Relaxed structures: W4MoC5

One point defect at a time was put into W4MoC5: C vacancy (site 4 of 5); C vacancy (site 5 of 5). The perfect cell has 30 atoms. Its lattice was held, and the atoms relaxed.

W4MoC5 (Cm), relaxed in PBEsol (VASP):
{"group": "Cm", "cell": {"a": 7.562, "b": 2.899, "c": 9.853, "beta": 107.7}, "sites": [["C", "2a", 0.0002, 0.5, 0.1669], ["C", "2a", 0.1001, 0, 0.5666], ["C", "2a", 0.2001, 0.5, 0.9664], ["C", "2a", 0.2997, 0, 0.3669], ["C", "2a", 0.4003, 0.5, 0.7667], ["Mo", "2a", 0.4005, 0, 0.6003], ["W", "2a", 0.0001, 0, 0.9999], ["W", "2a", 0.0999, 0.5, 0.4004], ["W", "2a", 0.1994, 0, 0.7991], ["W", "2a", 0.2999, 0.5, 0.2001]]}

A neutral C vacancy (site 4 of 5) in W4MoC5 (Cm), 30-atom cell, relaxed in r2SCAN (VASP):
29
Lattice="3.7981 -4.3745 0.0025 -3.7981 -4.3745 -0.0025 2.9989 0 -9.4292" pbc="T T T"
W 2.961 -5.832 -9.406
W 2.961 -2.917 -9.406
C 5.156 -5.82 -9.134
C 1.366 -4.375 -9.115
C 5.156 -2.929 -9.134
W 0.87 -5.831 -7.539
W 4.666 -4.375 -7.546
W 0.87 -2.918 -7.539
C 3.047 -5.839 -7.241
C -0.752 -4.375 -7.236
C 3.047 -2.91 -7.241
Mo 2.561 -7.292 -5.661
Mo 2.558 -4.375 -5.659
Mo 2.561 -1.457 -5.661
C 0.938 -5.831 -5.342
C 4.743 -4.375 -5.343
C 0.938 -2.918 -5.342
W 0.457 -7.287 -3.775
W 0.48 -4.375 -3.789
W 0.457 -1.462 -3.775
C 2.632 -4.375 -3.452
C -1.146 -5.808 -3.426
C -1.146 -2.941 -3.426
W 2.151 -5.841 -1.906
W -1.695 -4.375 -1.864
W 2.151 -2.908 -1.906
C 0.503 -7.262 -1.571
C 0.503 -1.487 -1.571
W 3.784 -4.375 -0.001

A neutral C vacancy (site 4 of 5) in W4MoC5 (Cm), 30-atom cell, relaxed in PBEsol (VASP):
29
Lattice="3.7811 -4.3491 -0.0009 -3.7811 -4.3491 0.0009 2.9939 0 -9.3873" pbc="T T T"
W 2.961 -5.797 -9.368
W 2.961 -2.901 -9.368
C 5.144 -5.787 -9.092
C 1.371 -4.349 -9.074
C 5.144 -2.911 -9.092
W 0.875 -5.797 -7.503
W 4.654 -4.349 -7.512
W 0.875 -2.901 -7.503
C 3.04 -5.805 -7.206
C -0.741 -4.349 -7.198
C 3.04 -2.893 -7.206
Mo 2.556 -7.249 -5.635
Mo 2.552 -4.349 -5.634
Mo 2.556 -1.449 -5.635
C 0.94 -5.797 -5.319
C 4.726 -4.349 -5.323
C 0.94 -2.901 -5.319
W 0.457 -7.245 -3.758
W 0.478 -4.349 -3.769
W 0.457 -1.453 -3.758
C -1.141 -5.778 -3.414
C 2.62 -4.349 -3.439
C -1.141 -2.92 -3.414
W 2.137 -5.805 -1.896
W -1.681 -4.349 -1.857
W 2.137 -2.894 -1.896
C 0.501 -7.223 -1.566
C 0.501 -1.475 -1.566
W 3.769 -4.349 -0.004

A neutral C vacancy (site 5 of 5) in W4MoC5 (Cm), 30-atom cell, relaxed in r2SCAN (VASP):
29
Lattice="3.7981 -4.3745 0.0025 -3.7981 -4.3745 -0.0025 2.9989 0 -9.4292" pbc="T T T"
W 6.777 -4.375 -9.405
C 5.179 -5.861 -9.109
C 5.179 -2.888 -9.109
W 0.844 -5.832 -7.511
W 4.667 -4.375 -7.537
W 0.844 -2.917 -7.511
C 3.036 -5.819 -7.257
C 3.036 -2.93 -7.257
C -0.751 -4.375 -7.239
Mo 2.545 -7.292 -5.661
Mo 2.544 -4.375 -5.67
Mo 2.545 -1.457 -5.661
C 0.928 -5.841 -5.35
C 0.928 -2.908 -5.35
C 4.727 -4.375 -5.341
W 0.448 -7.292 -3.774
W 0.446 -4.375 -3.773
W 0.448 -1.457 -3.774
C -1.174 -5.831 -3.458
C 2.631 -4.375 -3.458
C -1.174 -2.918 -3.458
W 2.134 -5.837 -1.886
W -1.643 -4.375 -1.903
W 2.134 -2.912 -1.886
C 0.509 -4.375 -1.57
C 0.526 -7.315 -1.544
C 0.526 -1.434 -1.544
W 0.03 -5.84 -0.02
W 0.03 -2.909 -0.02

A neutral C vacancy (site 5 of 5) in W4MoC5 (Cm), 30-atom cell, relaxed in PBEsol (VASP):
29
Lattice="3.7811 -4.3491 -0.0009 -3.7811 -4.3491 0.0009 2.9939 0 -9.3873" pbc="T T T"
W 6.759 -4.349 -9.369
C 5.163 -5.823 -9.071
C 5.163 -2.875 -9.071
W 0.852 -5.796 -7.48
W 4.655 -4.349 -7.505
W 0.852 -2.902 -7.48
C 3.032 -5.786 -7.219
C -0.739 -4.349 -7.201
C 3.032 -2.912 -7.219
Mo 2.54 -7.249 -5.637
Mo 2.539 -4.349 -5.644
Mo 2.54 -1.449 -5.637
C 0.931 -5.806 -5.327
C 4.713 -4.349 -5.321
C 0.931 -2.892 -5.327
W 0.45 -7.249 -3.757
W 0.447 -4.349 -3.757
W 0.45 -1.449 -3.757
C -1.166 -5.798 -3.444
C 2.62 -4.349 -3.446
C -1.166 -2.9 -3.444
W 2.124 -5.803 -1.878
W -1.638 -4.349 -1.89
W 2.124 -2.896 -1.878
C 0.506 -4.349 -1.563
C 0.522 -7.269 -1.54
C 0.522 -1.429 -1.54
W 0.025 -5.803 -0.016
W 0.025 -2.895 -0.016
